Hexagonal HgZn2S3 from first principles

The starting structure is that of ZnS (P6_3mc), with 1/3 of the Zn replaced by Hg in one ordered arrangement.

How was it computed?
VASP relaxed the cell in PBE, with PBE PAW potentials (S, Zn, Hg), a 450 eV cutoff, Gaussian smearing of 0.02 eV. That geometry also served for the hybrid PBE0@PBE (GPAW). A copy was also relaxed with the machine-learned potential MACE-MPA-0.

Computing times, on virtual CPUs of a shared server
Method | k-points | One run
PBE (VASP) | 8×8×2 | not given
GLLB-SC (GPAW) | 8×8×2 | 3.3 min on 2 CPUs
PBE0@PBE (GPAW) | 4×4×1 | 2.6 min on 4 CPUs
MACE-MPA-0 | n/a | under 1 s on 1 CPU
One run is the wall time to compute the 12-atom cell from scratch, at fixed geometry with those k-points, plus any analysis of its bands, orbitals and charges, which differs between methods.

Spin-orbit coupling is left out of the properties listed below, though the crystal holds Hg. The formation energy's elemental references include the S8 molecule.

Where are the atoms?
The crystal is hexagonal (P63mc). Its primitive cell in extended XYZ format, in Å:
12
Lattice="3.9585 0 0 -1.9792 3.4281 0 0 0 19.7044" pbc="T T T"
S 0 2.285 18.861
S 1.979 1.143 9.009
S 1.979 1.143 15.769
S 0 2.285 5.917
S 0 0 12.096
S 0 0 2.244
Zn 0 2.285 16.508
Zn 1.979 1.143 6.655
Zn 0 0 9.752
Zn 0 0 19.604
Hg 1.979 1.143 13.222
Hg 0 2.285 3.37

What is known of its stability?
At 0 K, MACE-MPA-0 finds no imaginary vibration in a supercell of 48 atoms.

What does the calculation predict?
Property | Method and value
Band gap (eV) | PBE gives 0.64, PBE0@PBE gives 2.31
Formation energy (eV/atom) | PBE gives −0.542, MACE-MPA-0 gives −0.556
Volume per atom (Å³) | PBE gives 22.28, MACE-MPA-0 gives 22.31
Bulk modulus (GPa) | MACE-MPA-0 gives 60

In PBE the gap is direct; the valence edge is mainly S p; the conduction edge is mainly S s, Zn s and Hg s. Local-orbital PBE+D3 in the program SIESTA disagrees on the formation energy, giving −0.784 eV/atom. The force field Stillinger-Weber disagrees on the bulk modulus, giving 86 GPa.